Relaxed structures: CdSiP2

The outermost plane of P on both faces of a (11-20) film of CdSiP2 was replaced by As or Sb. The film has 16 atoms in its cell. They relaxed, at the in-plane lattice that an earlier step gave it.

A (11-20) film of CdSiP2, about 8 Å thick (on the ordered crystal's own axes), relaxed in PBEsol (VASP):
16
Lattice="6.8949 0.0033 0 -2.2148 6.3909 0 0 0 18.8579" pbc="T T F"
P 3.755 2.539 5.854
P -1.158 5.489 6.705
Cd 3.384 0.279 6.881
Si 5.403 3.29 7.004
Cd 2.52 3.104 8.111
P 0 2.275 8.428
Si 4.616 6.253 8.504
P 2.541 5.547 8.591
P 3.648 2.351 10.267
Si 5.723 3.058 10.354
P -1.107 5.47 10.43
Cd 1.412 6.299 10.747
Si 6.511 0.094 11.854
Cd 2.277 3.474 11.976
P -0.051 2.293 12.152
P 2.647 5.735 13.004

A (11-20) film of CdSiP2, about 8 Å thick (on the ordered crystal's own axes), with As for the outermost P, relaxed in PBEsol (VASP):
16
Lattice="6.8949 0.0033 0 -2.2148 6.3909 0 0 0 20.1425" pbc="T T F"
As 3.724 2.541 6.354
P -1.164 5.499 7.346
Cd 3.381 0.25 7.517
Si 5.423 3.302 7.636
Cd 2.533 3.096 8.748
P 0.001 2.283 9.076
Si 4.617 6.261 9.149
P 2.545 5.543 9.239
P 3.652 2.348 10.904
Si 5.724 3.065 10.994
P -1.106 5.479 11.066
Cd 1.425 6.291 11.394
Si 6.531 0.106 12.507
Cd 2.274 3.446 12.625
P -0.056 2.303 12.796
As 2.616 5.737 13.789

A (11-20) film of CdSiP2, about 8 Å thick (on the ordered crystal's own axes), with Sb for the outermost P, relaxed in PBEsol (VASP):
16
Lattice="6.8949 0.0033 0 -2.2148 6.3909 0 0 0 20.1425" pbc="T T F"
Sb 3.673 2.513 6.1
P -1.188 5.521 7.345
Cd 3.377 0.181 7.516
Si 5.456 3.324 7.618
Cd 2.558 3.1 8.711
P 0.01 2.307 9.081
Si 4.621 6.284 9.16
P 2.554 5.545 9.27
P 3.661 2.349 10.872
Si 5.728 3.088 10.982
P -1.098 5.503 11.061
Cd 1.451 6.295 11.432
Si 6.563 0.129 12.524
Cd 2.269 3.376 12.627
P -0.08 2.325 12.797
Sb 2.565 5.708 14.043
